Relaxed structures: Mg3Cd2Zn3Se8

In Mg3Cd2Zn3Se8, one Zn atom in 6 (site 2 of 3) was replaced by Al, Ga or Hg. All runs used one cell of 32 atoms, in which the atoms and the lattice relaxed.

Mg3Cd2Zn3Se8 (Pm), relaxed in r2SCAN:
{"group": "Pm", "cell": {"a": 7.211, "b": 4.154, "c": 13.839, "beta": 99.97}, "sites": [["Cd", "1b", 0.2532, 0.5, 0.7554], ["Cd", "1b", 0.7514, 0.5, 0.2464], ["Mg", "1a", 0.0027, 0, 0.4974], ["Mg", "1a", 0.75, 0, 0.7564], ["Mg", "1b", 0.4958, 0.5, 0.4958], ["Se", "1a", 0.0528, 0, 0.6851], ["Se", "1a", 0.3089, 0, 0.4268], ["Se", "1a", 0.5446, 0, 0.1808], ["Se", "1a", 0.8153, 0, 0.9475], ["Se", "1b", 0.0773, 0.5, 0.1844], ["Se", "1b", 0.3158, 0.5, 0.9485], ["Se", "1b", 0.5693, 0.5, 0.6854], ["Se", "1b", 0.8133, 0.5, 0.4392], ["Zn", "1a", 0.2483, 0, 0.2451], ["Zn", "1a", 0.4992, 0, 0.0018], ["Zn", "1b", 0.0021, 0.5, 0.0039]]}

Mg3Cd2Zn3Se8 (Pm), relaxed in PBEsol:
{"group": "Pm", "cell": {"a": 7.168, "b": 4.133, "c": 13.781, "beta": 99.97}, "sites": [["Cd", "1a", 0.2532, 0, 0.7559], ["Cd", "1a", 0.7513, 0, 0.2461], ["Mg", "1a", 0.4952, 0, 0.4956], ["Mg", "1b", 0.0034, 0.5, 0.4975], ["Mg", "1b", 0.7499, 0.5, 0.7576], ["Se", "1a", 0.077, 0, 0.1843], ["Se", "1a", 0.3159, 0, 0.9486], ["Se", "1a", 0.5682, 0, 0.6856], ["Se", "1a", 0.813, 0, 0.4382], ["Se", "1b", 0.054, 0.5, 0.6858], ["Se", "1b", 0.3085, 0.5, 0.4253], ["Se", "1b", 0.5451, 0.5, 0.1806], ["Se", "1b", 0.816, 0.5, 0.9489], ["Zn", "1a", 0.0024, 0, 0.004], ["Zn", "1b", 0.2479, 0.5, 0.2443], ["Zn", "1b", 0.4992, 0.5, 0.0017]]}

Mg3Cd2Zn3Se8 (Pm), relaxed in r2SCAN+D3(BJ)-ATM:
{"group": "Pm", "cell": {"a": 7.18, "b": 4.136, "c": 13.783, "beta": 99.97}, "sites": [["Cd", "1a", 0.2533, 0, 0.7554], ["Cd", "1a", 0.7516, 0, 0.2465], ["Mg", "1a", 0.4957, 0, 0.4959], ["Mg", "1b", 0.0029, 0.5, 0.4975], ["Mg", "1b", 0.7499, 0.5, 0.7566], ["Se", "1a", 0.0774, 0, 0.1843], ["Se", "1a", 0.3158, 0, 0.9486], ["Se", "1a", 0.5694, 0, 0.6853], ["Se", "1a", 0.8132, 0, 0.4394], ["Se", "1b", 0.0525, 0.5, 0.685], ["Se", "1b", 0.3089, 0.5, 0.4267], ["Se", "1b", 0.5446, 0.5, 0.1807], ["Se", "1b", 0.8153, 0.5, 0.9475], ["Zn", "1a", 0.002, 0, 0.0037], ["Zn", "1b", 0.2482, 0.5, 0.2451], ["Zn", "1b", 0.4993, 0.5, 0.0016]]}

Mg3Cd2Zn3Se8 (Pm), relaxed in HSE12s:
{"group": "Pm", "cell": {"a": 7.227, "b": 4.167, "c": 13.869, "beta": 99.99}, "sites": [["Cd", "1a", 0.2527, 0, 0.7545], ["Cd", "1a", 0.7511, 0, 0.247], ["Mg", "1a", 0.4964, 0, 0.4963], ["Mg", "1b", 0.0023, 0.5, 0.4977], ["Mg", "1b", 0.75, 0.5, 0.7556], ["Se", "1a", 0.0761, 0, 0.1847], ["Se", "1a", 0.3155, 0, 0.9474], ["Se", "1a", 0.5693, 0, 0.6856], ["Se", "1a", 0.8134, 0, 0.4395], ["Se", "1b", 0.0531, 0.5, 0.6851], ["Se", "1b", 0.3094, 0.5, 0.4283], ["Se", "1b", 0.5461, 0.5, 0.1813], ["Se", "1b", 0.815, 0.5, 0.9462], ["Zn", "1a", 0.0019, 0, 0.0034], ["Zn", "1b", 0.2485, 0.5, 0.2457], ["Zn", "1b", 0.4993, 0.5, 0.0015]]}

Al substituting for Zn (site 2 of 3) in Mg3Cd2Zn3Se8 (Pm), 1 in 6, relaxed in r2SCAN:
32
Lattice="0 8.3912 0 7.2574 -4.1956 -0.0061 -4.835 0 -13.5928" pbc="T T T"
Se 0.002 0 -12.887
Se -3.643 2.07 -12.901
Se 0.031 4.196 -12.908
Se -3.643 6.322 -12.901
Mg -3.612 2.089 -10.262
Mg -3.612 6.302 -10.262
Cd -0.008 0 -10.247
Cd 0.017 4.196 -10.237
Se 1.279 -2.091 -9.316
Se -2.472 0 -9.32
Se 1.279 2.091 -9.316
Se -2.465 4.196 -9.349
Mg 1.189 2.096 -6.752
Mg 1.189 6.295 -6.752
Mg -2.397 4.196 -6.742
Mg 4.857 4.196 -6.736
Se 2.418 0 -5.977
Se 2.416 4.196 -5.99
Se -1.208 2.095 -5.812
Se -1.208 6.297 -5.812
Cd 2.396 4.196 -3.356
Zn 6.04 -2.068 -3.334
Cd 2.421 0 -3.341
Zn 6.04 2.068 -3.334
Se 3.742 -2.106 -2.481
Se -0.118 0 -2.469
Se 3.742 2.106 -2.481
Se -0.115 4.196 -2.521
Zn 7.216 0 -0.07
Zn 3.658 -2.065 -0.046
Zn 3.658 2.065 -0.046
Al 7.244 4.196 -0.029

Al substituting for Zn (site 2 of 3) in Mg3Cd2Zn3Se8 (Pm), 1 in 6, relaxed in PBEsol:
32
Lattice="0 8.3452 0 7.2144 -4.1726 -0.0043 -4.8098 0 -13.5442" pbc="T T T"
Se -3.619 2.071 -12.869
Se 0.011 4.173 -12.857
Se -3.619 6.274 -12.869
Se -0.002 0 -12.838
Cd -0.009 0 -10.216
Mg -3.589 2.079 -10.238
Cd 0.018 4.173 -10.205
Mg -3.589 6.266 -10.238
Se 1.263 -2.079 -9.29
Se -2.45 0 -9.287
Se 1.263 2.079 -9.29
Se -2.441 4.173 -9.315
Mg 1.176 2.085 -6.727
Mg -2.38 4.173 -6.716
Mg 4.832 4.173 -6.707
Mg 1.176 6.261 -6.727
Se 2.401 4.173 -5.953
Se 2.402 0 -5.94
Se -1.204 2.084 -5.769
Se -1.204 6.261 -5.769
Zn 6.003 -2.057 -3.311
Cd 2.407 0 -3.324
Zn 6.003 2.057 -3.311
Cd 2.381 4.173 -3.341
Se 3.713 -2.095 -2.469
Se -0.119 0 -2.478
Se 3.713 2.095 -2.469
Se -0.112 4.173 -2.509
Zn 7.17 0 -0.071
Zn 3.636 -2.054 -0.045
Zn 3.636 2.054 -0.045
Al 7.199 4.173 -0.036

Al substituting for Zn (site 2 of 3) in Mg3Cd2Zn3Se8 (Pm), 1 in 6, relaxed in r2SCAN+D3(BJ)-ATM:
32
Lattice="0 8.3561 0 7.2267 -4.178 -0.0066 -4.8136 0 -13.5305" pbc="T T T"
Se 0.003 0 -12.832
Se -3.625 2.065 -12.842
Se 0.027 4.178 -12.849
Se -3.625 6.291 -12.842
Cd -0.008 0 -10.204
Mg -3.595 2.081 -10.218
Cd 0.017 4.178 -10.19
Mg -3.595 6.275 -10.218
Se 1.277 -2.081 -9.274
Se -2.461 0 -9.278
Se 1.277 2.081 -9.274
Se -2.454 4.178 -9.304
Mg 1.184 2.087 -6.721
Mg -2.385 4.178 -6.71
Mg 4.839 4.178 -6.707
Mg 1.184 6.269 -6.721
Se 2.409 0 -5.951
Se 2.407 4.178 -5.966
Se -1.202 2.086 -5.785
Se -1.202 6.27 -5.785
Zn 6.017 -2.061 -3.318
Cd 2.408 0 -3.324
Zn 6.017 2.061 -3.318
Cd 2.384 4.178 -3.342
Se 3.726 -2.097 -2.47
Se -0.119 0 -2.457
Se 3.726 2.097 -2.47
Se -0.115 4.178 -2.509
Zn 7.189 0 -0.067
Zn 3.64 -2.06 -0.043
Zn 3.64 2.06 -0.043
Al 7.213 4.178 -0.024

Ga substituting for Zn (site 2 of 3) in Mg3Cd2Zn3Se8 (Pm), 1 in 6, spin-polarized, relaxed in r2SCAN:
32
Lattice="0 8.3769 0 7.2574 -4.1885 0.0032 -4.8526 0 -13.6093" pbc="T T T"
Ga 2.399 4.188 -13.573
Se -0.015 0 -12.924
Se -3.591 2.187 -12.878
Se -0.099 4.188 -12.891
Se -3.591 6.19 -12.878
Cd -0.018 0 -10.284
Mg -3.607 2.115 -10.268
Mg -3.607 6.262 -10.268
Cd -0.025 4.188 -10.247
Se 1.267 -2.09 -9.339
Se -2.481 0 -9.348
Se 1.267 2.09 -9.339
Se -2.473 4.188 -9.286
Mg -2.408 0 -6.757
Mg 1.182 2.094 -6.775
Mg 1.182 6.283 -6.775
Mg 4.848 0 -6.708
Se 2.402 0 -5.978
Se 2.41 4.188 -5.993
Se -1.212 2.088 -5.825
Se -1.212 6.289 -5.825
Cd 2.395 4.188 -3.357
Zn 6.036 -2.083 -3.346
Cd 2.394 0 -3.345
Zn 6.036 2.083 -3.346
Se 3.736 -2.096 -2.477
Se -0.133 0 -2.526
Se 3.736 2.096 -2.477
Se -0.121 4.188 -2.529
Zn -0.015 4.188 -0.067
Zn 3.641 -2.09 -0.036
Zn 3.641 2.09 -0.036

Ga substituting for Zn (site 2 of 3) in Mg3Cd2Zn3Se8 (Pm), 1 in 6, spin-polarized, relaxed in PBEsol:
32
Lattice="0 8.3307 0 7.2166 -4.1653 0.0021 -4.8233 0 -13.5572" pbc="T T T"
Ga 2.379 4.165 -13.535
Se -0.013 0 -12.87
Se -3.579 2.158 -12.85
Se -3.579 6.173 -12.85
Se -0.092 4.165 -12.841
Cd -0.016 0 -10.245
Mg -3.584 2.101 -10.242
Cd -0.022 4.165 -10.211
Mg -3.584 6.23 -10.242
Se 1.254 -2.079 -9.312
Se -2.457 0 -9.312
Se 1.254 2.079 -9.312
Se -2.45 4.165 -9.257
Mg -2.39 0 -6.727
Mg 4.826 0 -6.682
Mg 1.172 2.083 -6.749
Mg 1.172 6.248 -6.749
Se 2.399 4.165 -5.957
Se 2.389 0 -5.943
Se -1.205 2.076 -5.782
Se -1.205 6.254 -5.782
Zn 6.004 -2.069 -3.324
Cd 2.387 0 -3.33
Zn 6.004 2.069 -3.324
Cd 2.383 4.165 -3.343
Se 3.713 -2.085 -2.466
Se -0.126 0 -2.52
Se 3.713 2.085 -2.466
Se -0.116 4.165 -2.516
Zn -0.021 4.165 -0.069
Zn 3.624 -2.072 -0.038
Zn 3.624 2.072 -0.038

Ga substituting for Zn (site 2 of 3) in Mg3Cd2Zn3Se8 (Pm), 1 in 6, spin-polarized, relaxed in r2SCAN+D3(BJ)-ATM:
32
Lattice="0 8.3423 0 7.2287 -4.1712 0.0029 -4.833 0 -13.5498" pbc="T T T"
Ga 2.389 4.171 -13.506
Se -0.015 0 -12.869
Se -3.577 2.178 -12.823
Se -0.099 4.171 -12.836
Se -3.577 6.165 -12.823
Cd -0.018 0 -10.238
Mg -3.591 2.107 -10.225
Cd -0.025 4.171 -10.203
Mg -3.591 6.235 -10.225
Se 1.265 -2.082 -9.299
Se -2.473 0 -9.307
Se 1.265 2.082 -9.299
Se -2.464 4.171 -9.243
Mg -2.398 0 -6.729
Mg 4.83 0 -6.677
Mg 1.177 2.085 -6.746
Mg 1.177 6.257 -6.746
Se 2.392 0 -5.953
Se 2.402 4.171 -5.971
Se -1.207 2.078 -5.8
Se -1.207 6.264 -5.8
Zn 6.014 -2.076 -3.331
Cd 2.381 0 -3.329
Zn 6.014 2.076 -3.331
Cd 2.384 4.171 -3.345
Se 3.721 -2.087 -2.468
Se -0.134 0 -2.508
Se 3.721 2.087 -2.468
Se -0.122 4.171 -2.519
Zn -0.016 4.171 -0.066
Zn 3.627 -2.08 -0.036
Zn 3.627 2.08 -0.036

Ga substituting for Zn (site 2 of 3) in Mg3Cd2Zn3Se8 (Pm), 1 in 6, spin-polarized, relaxed in HSE12s:
32
Lattice="0 8.4011 0 7.267 -4.2006 0.0007 -4.8544 0 -13.6449" pbc="T T T"
Ga 2.425 4.201 -13.605
Se -0.017 0 -12.942
Se -3.608 2.179 -12.902
Se -0.059 4.201 -12.919
Se -3.608 6.222 -12.902
Cd -0.016 0 -10.297
Mg -3.613 2.122 -10.286
Cd -0.018 4.201 -10.267
Mg -3.613 6.279 -10.286
Se 1.269 -2.096 -9.363
Se -2.485 0 -9.375
Se 1.269 2.096 -9.363
Se -2.471 4.201 -9.318
Mg -2.413 0 -6.783
Mg 1.189 2.1 -6.797
Mg 1.189 6.301 -6.797
Mg 4.856 0 -6.74
Se 2.408 0 -5.999
Se 2.414 4.201 -6.012
Se -1.213 2.093 -5.858
Se -1.213 6.308 -5.858
Zn 6.045 -2.091 -3.366
Cd 2.403 0 -3.365
Zn 6.045 2.091 -3.366
Cd 2.402 4.201 -3.376
Se 3.73 -2.102 -2.49
Se -0.119 0 -2.52
Se 3.73 2.102 -2.49
Se -0.112 4.201 -2.539
Zn -0.021 4.201 -0.06
Zn 3.647 -2.1 -0.032
Zn 3.647 2.1 -0.032

Hg substituting for Zn (site 2 of 3) in Mg3Cd2Zn3Se8 (Pm), 1 in 6, relaxed in r2SCAN:
32
Lattice="0 8.3589 0 7.2558 -4.1794 0.0044 -4.8538 0 -13.6782" pbc="T T T"
Se -0.008 0 -12.981
Se -3.563 2.215 -12.897
Se -0.139 4.179 -12.909
Se -3.563 6.144 -12.897
Cd -0.021 0 -10.337
Mg -3.619 2.103 -10.303
Cd -0.043 4.179 -10.279
Mg -3.619 6.256 -10.303
Se 1.256 -2.087 -9.372
Se -2.48 0 -9.38
Se 1.256 2.087 -9.372
Se -2.492 4.179 -9.329
Mg 4.836 0 -6.762
Mg 1.174 2.092 -6.804
Mg 4.841 4.179 -6.782
Mg 1.174 6.266 -6.804
Se 2.401 0 -6.022
Se 2.406 4.179 -6.005
Se -1.224 2.095 -5.867
Se -1.224 6.264 -5.867
Zn 6.032 -2.075 -3.387
Cd 2.417 0 -3.389
Zn 6.032 2.075 -3.387
Cd 2.398 4.179 -3.365
Se -0.124 0 -2.679
Se 3.741 -2.089 -2.478
Se 3.741 2.089 -2.478
Se -0.121 4.179 -2.536
Zn -0.009 4.179 -0.068
Zn 3.65 -2.087 -0.031
Hg 0.018 0 -0.012
Zn 3.65 2.087 -0.031

Hg substituting for Zn (site 2 of 3) in Mg3Cd2Zn3Se8 (Pm), 1 in 6, relaxed in PBEsol:
32
Lattice="0 8.3158 0 7.2129 -4.1579 0.0011 -4.8189 0 -13.615" pbc="T T T"
Se -0.002 0 -12.924
Se -3.537 2.202 -12.858
Se -0.131 4.158 -12.851
Se -3.537 6.114 -12.858
Cd -0.016 0 -10.298
Mg -3.593 2.091 -10.271
Mg -3.593 6.225 -10.271
Cd -0.044 4.158 -10.238
Se 1.243 -2.077 -9.341
Se -2.451 0 -9.341
Se 1.243 2.077 -9.341
Se -2.47 4.158 -9.287
Mg 1.166 2.082 -6.776
Mg 4.82 4.158 -6.752
Mg 1.166 6.233 -6.776
Mg 4.815 0 -6.728
Se 2.389 0 -5.984
Se 2.396 4.158 -5.966
Se -1.214 2.082 -5.82
Se -1.214 6.233 -5.82
Zn 6.001 -2.066 -3.362
Cd 2.405 0 -3.371
Zn 6.001 2.066 -3.362
Cd 2.386 4.158 -3.347
Se -0.116 0 -2.657
Se 3.718 -2.078 -2.468
Se 3.718 2.078 -2.468
Se -0.116 4.158 -2.525
Zn -0.011 4.158 -0.072
Zn 3.63 -2.075 -0.034
Hg 0.013 0 -0.009
Zn 3.63 2.075 -0.034

Hg substituting for Zn (site 2 of 3) in Mg3Cd2Zn3Se8 (Pm), 1 in 6, relaxed in r2SCAN+D3(BJ)-ATM:
32
Lattice="0 8.323 0 7.2255 -4.1615 0.0043 -4.8335 0 -13.6213" pbc="T T T"
Se -0.008 0 -12.928
Se -0.138 4.161 -12.856
Se -3.547 2.207 -12.843
Se -3.547 6.116 -12.843
Cd -0.022 0 -10.294
Mg -3.603 2.094 -10.262
Mg -3.603 6.229 -10.262
Cd -0.044 4.161 -10.236
Se 1.252 -2.078 -9.332
Se -2.47 0 -9.341
Se 1.252 2.078 -9.332
Se -2.483 4.161 -9.288
Mg 1.167 2.084 -6.776
Mg 4.822 4.161 -6.755
Mg 1.167 6.239 -6.776
Mg 4.816 0 -6.733
Se 2.39 0 -5.998
Se 2.396 4.161 -5.982
Se -1.219 2.085 -5.843
Se -1.219 6.238 -5.843
Zn 6.008 -2.066 -3.372
Cd 2.406 0 -3.375
Zn 6.008 2.066 -3.372
Cd 2.386 4.161 -3.352
Se -0.124 0 -2.666
Se 3.726 -2.08 -2.467
Se 3.726 2.08 -2.467
Se -0.121 4.161 -2.526
Zn -0.009 4.161 -0.067
Zn 3.636 -2.077 -0.03
Hg 0.019 0 -0.008
Zn 3.636 2.077 -0.03

Hg substituting for Zn (site 2 of 3) in Mg3Cd2Zn3Se8 (Pm), 1 in 6, relaxed in HSE12s:
32
Lattice="0 8.3787 0 7.2666 -4.1893 0.0016 -4.8557 0 -13.7049" pbc="T T T"
Se -0.006 0 -12.99
Se -3.575 2.204 -12.911
Se -0.122 4.189 -12.927
Se -3.575 6.175 -12.911
Cd -0.017 0 -10.344
Mg -3.623 2.107 -10.316
Cd -0.036 4.189 -10.293
Mg -3.623 6.272 -10.316
Se 1.26 -2.093 -9.391
Se -2.48 0 -9.399
Se 1.26 2.093 -9.391
Se -2.49 4.189 -9.356
Mg 4.847 0 -6.788
Mg 1.182 2.097 -6.823
Mg 4.85 4.189 -6.805
Mg 1.182 6.282 -6.823
Se 2.41 0 -6.04
Se 2.413 4.189 -6.022
Se -1.222 2.099 -5.895
Se -1.222 6.28 -5.895
Zn 6.044 -2.082 -3.401
Cd 2.425 0 -3.407
Zn 6.044 2.082 -3.401
Cd 2.406 4.189 -3.381
Se -0.11 0 -2.673
Se 3.738 -2.094 -2.491
Se 3.738 2.094 -2.491
Se -0.11 4.189 -2.543
Zn -0.009 4.189 -0.059
Zn 3.652 -2.092 -0.028
Hg 0.012 0 -0.013
Zn 3.652 2.092 -0.028
